Relaxed structures: In2Ga2As3Sb

In In2Ga2As3Sb, every As atom was replaced by N or P. Each began in the structure of In2Ga2As3Sb, and the atoms and the lattice relaxed within its symmetry.

In2Ga2As3Sb (Cm), relaxed in PBE (VASP):
{"group": "Cm", "cell": {"a": 14.214, "b": 4.289, "c": 7.493, "beta": 99.95}, "sites": [["As", "2a", 0.0106, 0, 0.0205], ["As", "2a", 0.2466, 0.5, 0.2635], ["As", "2a", 0.4906, 0, 0.4756], ["Ga", "2a", 0.0666, 0.5, 0.1925], ["Ga", "2a", 0.3121, 0, 0.4204], ["In", "2a", 0.0507, 0, 0.6798], ["In", "2a", 0.32, 0.5, 0.9607], ["Sb", "2a", 0.2529, 0, 0.737]]}

In2Ga2As3Sb (Cm), relaxed in LDA (CP2K):
{"group": "Cm", "cell": {"a": 13.881, "b": 4.188, "c": 7.316, "beta": 99.96}, "sites": [["As", "2a", 0.0109, 0, 0.0212], ["As", "2a", 0.2465, 0.5, 0.2637], ["As", "2a", 0.4906, 0, 0.4753], ["Ga", "2a", 0.0667, 0.5, 0.1927], ["Ga", "2a", 0.312, 0, 0.42], ["In", "2a", 0.0506, 0, 0.6803], ["In", "2a", 0.32, 0.5, 0.9605], ["Sb", "2a", 0.2528, 0, 0.7363]]}

In2Ga2N3Sb (P1), relaxed in LDA (CP2K):
8
Lattice="-5.4012 -1.4611 -0.2178 -5.5141 1.8336 -0.0072 0.8897 -0.3909 -7.6627" pbc="T T T"
In -0.905 -0.164 -7.503
N -9.834 0.084 -7.156
Ga -4.028 -0.149 -6.134
N -2.122 -0.212 -5.648
Ga -6.962 -0.067 -4.945
N -5.12 -0.167 -4.472
In -5.011 1.404 -2.987
Sb -7.795 0.449 -2.235

In2Ga2P3Sb (Cm), relaxed in PBE (VASP):
{"group": "Cm", "cell": {"a": 13.77, "b": 4.146, "c": 7.29, "beta": 99.91}, "sites": [["Ga", "2a", 0.0678, 0.5, 0.1929], ["Ga", "2a", 0.3129, 0, 0.4135], ["In", "2a", 0.0456, 0, 0.6782], ["In", "2a", 0.3231, 0.5, 0.9704], ["P", "2a", 0.0123, 0, 0.0233], ["P", "2a", 0.2463, 0.5, 0.2646], ["P", "2a", 0.4893, 0, 0.4712], ["Sb", "2a", 0.2525, 0, 0.7359]]}

In2Ga2P3Sb (Cm), relaxed in LDA (CP2K):
{"group": "Cm", "cell": {"a": 13.484, "b": 4.059, "c": 7.134, "beta": 99.92}, "sites": [["Ga", "2a", 0.0679, 0.5, 0.1931], ["Ga", "2a", 0.3128, 0, 0.4132], ["In", "2a", 0.0456, 0, 0.6788], ["In", "2a", 0.323, 0.5, 0.9698], ["P", "2a", 0.0126, 0, 0.0238], ["P", "2a", 0.2463, 0.5, 0.2649], ["P", "2a", 0.4894, 0, 0.471], ["Sb", "2a", 0.2524, 0, 0.7354]]}

In2Ga2P3Sb (P1), held on the lattice of In2Ga2As3Sb, relaxed in PBE (VASP):
8
Lattice="-7.1066 -2.145 0.0035 -7.1069 2.1459 0.0029 1.2955 0.0009 -7.3784" pbc="T T T"
P -12.794 0.002 -7.205
Ga -5.103 0.001 -5.95
P -2.64 0.001 -5.438
Ga -9.002 0.001 -4.313
P -6.576 0.001 -3.883
In -13.133 0.001 -2.372
Sb -10.281 0 -1.935
In -2.479 0 -0.232

In2Ga2P3Sb (P1), held on the lattice of In2Ga2As3Sb, relaxed in LDA (CP2K):
8
Lattice="-6.9402 -2.0941 0.0016 -6.9402 2.0938 0.002 1.2637 -0.0007 -7.206" pbc="T T T"
P -12.49 -0.001 -7.035
Ga -4.983 -0.001 -5.811
P -2.583 -0.001 -5.308
Ga -8.795 -0.001 -4.217
P -6.421 0 -3.797
In -12.826 -0.001 -2.314
Sb -10.041 0 -1.896
In -2.422 0 -0.231
